Sn8Ge4PbSi3 (Pm)

Sn8Ge4PbSi3 was modelled from Sn2GeSi (R-3m; itself made from Ge by substitution) by replacing 25% of the Si by Pb in an ordered pattern.

The geometry is from PBEsol (VASP, 500 eV cutoff) under symmetry constraints. Values from the machine-learned potential PET-OMat-S and r2SCAN (GPAW) follow a separate relaxation.

Computing times, on virtual CPUs of a shared Intel Xeon server
Method | k-points | One run
PBEsol (VASP) | 8×5×3 | not given
r2SCAN (GPAW) | 8×5×3 | 7.6 min on 8 CPUs
PET-OMat-S | n/a | under 1 s on 1 CPU
One run is the wall time to compute the 16-atom cell from scratch, at fixed geometry with those k-points, plus any analysis of its bands, orbitals and charges, which differs between methods.

The density of states is a broadened average over interpolated bands, and can be 20% or more from the value at the Fermi level itself.

The crystal is monoclinic (Pm). Its primitive cell in POSCAR format:
Sn8Ge4PbSi3
1.0
0 0 -4.3276
-1.2819 7.4108 0
14.4717 0.0051 0
Pb Si Ge Sn
1 3 4 8
Direct
0 0.8408 0.5205
0.5 0.3414 0.5214
0 0.1834 0.4725
0.5 0.6302 0.4689
0.5 0.9086 0.2297
0 0.4072 0.2229
0.5 0.0968 0.7775
0 0.5887 0.7753
0 0.101 0.2894
0.5 0.5896 0.2871
0.5 0.8473 0.0431
0 0.3473 0.0401
0.5 0.1537 0.9618
0 0.653 0.9607
0 0.9068 0.7212
0.5 0.4042 0.7077

At 0 K, PET-OMat-S finds no imaginary vibration in a supercell of 32 atoms. In PBEsol it is unstable against its elements.

Formation energy (eV/atom): PBEsol gives 0.131, PET-OMat-S gives 0.136
Volume per atom (Å³): PBEsol gives 29.01, PET-OMat-S gives 30.40, r2SCAN gives 29.20
Bulk modulus (GPa): PET-OMat-S gives 43
Density of states within 0.4 eV of E_F (states/eV per atom): PBEsol gives 0.14, r2SCAN gives 0.10

It has no band gap in PBEsol.